Monoclinic RuRhCo4 from first principles

This crystal was derived from RuIrCo4 (C2/m; itself made from Co by substitution) by replacing Ir by Rh.

PBEsol: plane-wave DFT (our DFT code), gave the structure
HSE06: hybrid DFT (our DFT code), at the PBEsol geometry
SevenNet-l3i5: machine-learned potential, relaxed for itself
r2SCAN: meta-GGA DFT (VASP), at the PBEsol geometry

Computing times, on virtual CPUs of a shared AMD EPYC server
Method | k-points | One run
PBEsol (our DFT code) | 10×10×9 | 2 min on 1 CPU
r2SCAN (VASP) | 10×10×9 | not given
HSE06 (our DFT code) | 8×8×7 | 1.9 min on 8 CPUs
HSE03 (our DFT code) | 8×8×7 | 2.2 min on 8 CPUs
SevenNet-l3i5 | n/a | under 1 s on 1 CPU
PBEsol+DMFT (w2dynamics) | 8×8×8 | not given
One run is the wall time to compute the 6-atom cell from scratch, at fixed geometry with those k-points, plus any analysis of its bands, orbitals and charges, which differs between methods. DMFT's k-points and times are for primitive cells, which can have fewer atoms, and one run covers its bands and all the iterations of its loop.

A machine-learned potential finds that this structure, once disturbed, distorts and gains at least 296 meV per atom. HSE06 tends to make a metal's bands too wide and its moments too large, so a GGA is often nearer to measurement. The density of states is a broadened average over interpolated bands, and can be 20% or more from the value at the Fermi level itself. The spins were started parallel, and another order may lie lower.

The crystal is monoclinic (C2/m). Its primitive cell in extended XYZ format, in Å:
6
Lattice="4.2152 -2.2523 -0.0899 4.2152 2.2523 -0.0899 -2.8946 0 4.0202" pbc="T T T"
Co 2.796 0 3.462
Co 2.74 0 0.379
Co 0.66 -1.126 1.965
Co 0.66 1.126 1.965
Ru 0 0 0
Rh -1.447 0 2.01

Property | Method and value
Formation energy (eV/atom) | PBEsol gives 0.495, SevenNet-l3i5 gives 0.402
Spin moment per atom (μB) | PBEsol gives 1.34, HSE06 gives 1.80, r2SCAN gives 1.64
Volume per atom (Å³) | PBEsol gives 12.53, SevenNet-l3i5 gives 12.82
Bulk modulus (GPa) | SevenNet-l3i5 gives 199
Density of states at E_F (states/eV per atom) | PBEsol gives 1.48, HSE06 gives 0.31, r2SCAN gives 0.90
Highest phonon at Γ (cm⁻¹) | PBEsol gives 436, SevenNet-l3i5 gives 430

It has no band gap in PBEsol, and the states at the Fermi level are mainly Co d. It has none in HSE06 or HSE03 either. Dynamical mean-field theory (PBEsol+DMFT in w2dynamics; U = 7.3 eV and J = 0.88 eV on Co d; U = 4.5 eV and J = 0.67 eV on Rh d; U = 4.7 eV and J = 0.62 eV on Ru d) describes the paramagnet at 600 K. Such results depend on U and J. The paramagnet is a metal whose quasiparticles are damped, so its mass enhancement is rough. It has a mass enhancement of 2.8 and unscreened d moments of up to 1.3 μB.

At 0 K, PBEsol finds it unstable, with imaginary vibration at the zone centre (down to 95i cm⁻¹). In PBEsol it is unstable against its elements.